Computed properties of Cs4HCl2Br (P2/m)

The starting structure is a calculated one from the Alexandria database (agm004813446).

How was it computed?
We optimised the atoms and lattice with plane-wave r2SCAN in our DFT code, keeping the symmetry. We then ran the hybrid HSE06 (VASP) on the result. For comparison we relaxed it with PBEsol (our DFT code).

Computing times, on virtual CPUs of a shared AMD EPYC server
Method | k-points | One run
r2SCAN (our DFT code) | 3×5×3 | 46 s on 1 CPU
PBEsol (our DFT code) | 3×5×3 | 32 s on 1 CPU
r2SCAN+D4 (our DFT code) | 3×5×3 | 22 s on 1 CPU
HSE06 (VASP) | 2×3×2 | not given
PBEsol0 (our DFT code) | 2×3×2 | 42 s on 1 CPU
HSE06+BSE (VASP) | 3×5×3 | not given
One run is the wall time to compute the 8-atom cell from scratch, at fixed geometry with those k-points, plus any analysis of its bands, orbitals and charges, which differs between methods. The time of a method with +BSE in its name includes its semilocal bands and screening, but not the run whose gap it borrows.

The formation energy's elemental references include the Br2 molecule.

Where are the atoms?
data_Cs4HCl2Br
_symmetry_space_group_name_H-M 'P2/m'
_symmetry_Int_Tables_number 10
_cell_length_a 8.566
_cell_length_b 4.949
_cell_length_c 8.582
_cell_angle_alpha 90
_cell_angle_beta 109.41
_cell_angle_gamma 90
loop_
_atom_site_label
_atom_site_fract_x
_atom_site_fract_y
_atom_site_fract_z
H1 0 0 0
Cl1 0.5 0.5 0
Cl2 0.5 0 0.5
Br1 0 0.5 0.5
Cs1 0.7481 0 0.2355
Cs2 0.2446 0.5 0.2368

What does the calculation predict?
Property | r2SCAN | HSE06 | PBEsol
Band gap (eV) | 3.64 | 4.24 | 3.19
Formation energy (eV/atom) | −1.702 | n/a | −1.522
Volume per atom (Å³) | 42.89 | n/a | 40.81
Mean static permittivity | 7.3 | n/a | 8.4
Bulk modulus (GPa) | n/a | n/a | 13
Long-wavelength refractive index | 1.56 | n/a | 1.63

In r2SCAN the gap is indirect; the conduction edge is mainly Cs d. OFR2 in the program VASP has no result, as it failed a test of convergence. Excitons were added by the Bethe-Salpeter equation (HSE06+BSE, in VASP), on PBEsol bands moved rigidly to the gap of HSE06. In tests, such excitons' binding energies lay up to 35% above those of published calculations. The ions are held still. In a polar crystal their screening weakens the real binding, at times severalfold if it is well under 1 eV. The equation's k-mesh and limited bands can put its refractive index 5% off, or 10% near the absorption edge. HSE06's gap is often 1 to 3 eV too narrow in a wide-gap crystal, and about 1 eV in a thin film, which puts the excitons too low by as much, and an index up to 15% too high. In HSE06+BSE, the lowest direct exciton's binding energy is 1.35 eV, the lowest bright exciton's energy is 3.09 eV and the mean refractive index at 589 nm is 1.85. The binding energy counts from the smallest direct gap, and that exciton is bright.

What is known of its stability?
At 0 K, r2SCAN finds no imaginary vibration at the zone centre.